Relaxed structures: GaB4As3PSb

Biaxial strain was applied to GaB4As3PSb in the (100) plane. Positive strain is tensile. Indices refer to the conventional cell of the ordered crystal (P1). On the tetragonal axes of the simpler crystal in which As and P aren't told apart, (100) is of the type {101}. The atoms and the rest of the lattice relaxed, so that the only stress is the imposed one.

GaB4As3PSb (P1), relaxed in r2SCAN (VASP):
10
Lattice="1.0122 4.2836 4.2512 1.0327 -6.0157 -0.0012 4.0718 1.7324 -4.2513" pbc="T T T"
B 4.175 -2.413 -2.897
As 2.852 1.593 -2.418
As 5.152 -1.358 -1.386
B 2.009 1.286 -0.514
P 2.102 -0.635 0.007
B 3.955 -1.271 0.334
Sb 3.043 2.577 1.07
Ga 1.048 -0.847 2.058
B 2.074 2.387 3.135
As 2.133 0.392 3.794

GaB4As3PSb (P1), -2% biaxial strain in the (100) plane, relaxed in r2SCAN (VASP):
10
Lattice="1.0021 4.1916 4.2832 1.0121 -5.8954 0.0102 3.9802 1.7041 -4.2802" pbc="T T T"
B 4.091 -2.354 -2.905
As 2.782 1.561 -2.434
As 5.043 -1.33 -1.378
B 1.975 1.263 -0.521
P 2.055 -0.623 0.01
B 3.878 -1.245 0.347
Sb 2.978 2.521 1.086
Ga 1.044 -0.827 2.071
B 2.042 2.331 3.161
As 2.093 0.373 3.837

GaB4As3PSb (P1), -2% biaxial strain in the (100) plane, relaxed in PBEsol (VASP):
10
Lattice="1.0007 4.1762 4.2747 1.0091 -5.876 0.0127 3.9657 1.6998 -4.2716" pbc="T T T"
B 4.077 -2.343 -2.894
As 2.765 1.557 -2.43
As 5.028 -1.33 -1.368
B 1.972 1.26 -0.521
P 2.05 -0.619 0.004
B 3.863 -1.242 0.349
Sb 2.966 2.512 1.086
Ga 1.045 -0.824 2.064
B 2.038 2.321 3.155
As 2.09 0.372 3.837

GaB4As3PSb (P1), -1% biaxial strain in the (100) plane, relaxed in r2SCAN (VASP):
10
Lattice="1.0071 4.2375 4.2664 1.0224 -5.9556 0.0047 4.0262 1.7184 -4.2652" pbc="T T T"
B 4.133 -2.384 -2.9
As 2.817 1.577 -2.426
As 5.098 -1.344 -1.382
B 1.992 1.274 -0.518
P 2.079 -0.629 0.008
B 3.916 -1.258 0.34
Sb 3.011 2.549 1.078
Ga 1.046 -0.837 2.064
B 2.057 2.359 3.147
As 2.113 0.383 3.815

GaB4As3PSb (P1), -1% biaxial strain in the (100) plane, relaxed in PBEsol (VASP):
10
Lattice="1.0051 4.2222 4.2558 1.0194 -5.936 0.0067 4.012 1.7137 -4.2546" pbc="T T T"
B 4.119 -2.373 -2.889
As 2.8 1.574 -2.421
As 5.083 -1.344 -1.372
B 1.988 1.271 -0.517
P 2.074 -0.626 0.002
B 3.901 -1.255 0.342
Sb 3 2.541 1.076
Ga 1.046 -0.834 2.056
B 2.053 2.349 3.14
As 2.11 0.382 3.812

GaB4As3PSb (P1), +1% biaxial strain in the (100) plane, relaxed in r2SCAN (VASP):
10
Lattice="1.0175 4.3301 4.2375 1.0431 -6.0759 -0.0075 4.1174 1.7461 -4.2383" pbc="T T T"
B 4.218 -2.443 -2.894
As 2.886 1.609 -2.411
As 5.205 -1.372 -1.39
B 2.027 1.298 -0.511
P 2.125 -0.642 0.006
B 3.994 -1.283 0.328
Sb 3.076 2.605 1.062
Ga 1.05 -0.857 2.051
B 2.091 2.415 3.123
As 2.153 0.401 3.774

GaB4As3PSb (P1), +1% biaxial strain in the (100) plane, relaxed in PBEsol (VASP):
10
Lattice="1.0143 4.3157 4.2236 1.04 -6.0559 -0.0073 4.1041 1.7402 -4.2242" pbc="T T T"
B 4.203 -2.434 -2.883
As 2.869 1.604 -2.404
As 5.191 -1.373 -1.381
B 2.022 1.292 -0.509
P 2.122 -0.638 -0.001
B 3.978 -1.28 0.327
Sb 3.065 2.597 1.059
Ga 1.049 -0.853 2.041
B 2.084 2.406 3.114
As 2.15 0.402 3.767

GaB4As3PSb (P1), +2% biaxial strain in the (100) plane, relaxed in r2SCAN (VASP):
10
Lattice="1.023 4.3767 4.2252 1.0534 -6.1361 -0.0141 4.1628 1.7597 -4.2262" pbc="T T T"
B 4.261 -2.472 -2.892
As 2.919 1.624 -2.404
As 5.258 -1.386 -1.394
B 2.046 1.309 -0.508
P 2.148 -0.648 0.005
B 4.034 -1.296 0.322
Sb 3.107 2.632 1.055
Ga 1.053 -0.866 2.045
B 2.108 2.443 3.113
As 2.172 0.409 3.756

GaB4As3PSb (P1), +2% biaxial strain in the (100) plane, relaxed in PBEsol (VASP):
10
Lattice="1.019 4.3628 4.2099 1.0503 -6.1158 -0.0152 4.1501 1.753 -4.2106" pbc="T T T"
B 4.246 -2.464 -2.881
As 2.903 1.619 -2.397
As 5.244 -1.388 -1.386
B 2.04 1.304 -0.505
P 2.145 -0.645 -0.003
B 4.017 -1.293 0.319
Sb 3.097 2.624 1.052
Ga 1.051 -0.861 2.034
B 2.101 2.435 3.103
As 2.169 0.412 3.747

GaB4As3PSb (P1), +2% biaxial strain in the (100) plane, other dimensions held, relaxed in r2SCAN (VASP):
10
Lattice="1.0325 4.3693 4.2513 1.0534 -6.1361 -0.0012 4.1533 1.767 -4.2514" pbc="T T T"
B 4.255 -2.466 -2.899
As 2.914 1.628 -2.419
As 5.254 -1.383 -1.39
B 2.046 1.311 -0.51
P 2.147 -0.649 0.011
B 4.034 -1.297 0.335
Sb 3.109 2.63 1.066
Ga 1.06 -0.869 2.064
B 2.116 2.438 3.136
As 2.18 0.402 3.788

GaB4As3PSb (P1), +2% biaxial strain in the (100) plane, other dimensions held, relaxed in PBEsol (VASP):
10
Lattice="1.0299 4.3542 4.2388 1.0503 -6.1158 0 4.1393 1.7617 -4.2388" pbc="T T T"
B 4.24 -2.457 -2.888
As 2.897 1.624 -2.413
As 5.24 -1.384 -1.381
B 2.041 1.305 -0.508
P 2.143 -0.645 0.003
B 4.018 -1.294 0.335
Sb 3.099 2.622 1.064
Ga 1.059 -0.865 2.055
B 2.11 2.428 3.128
As 2.178 0.403 3.783
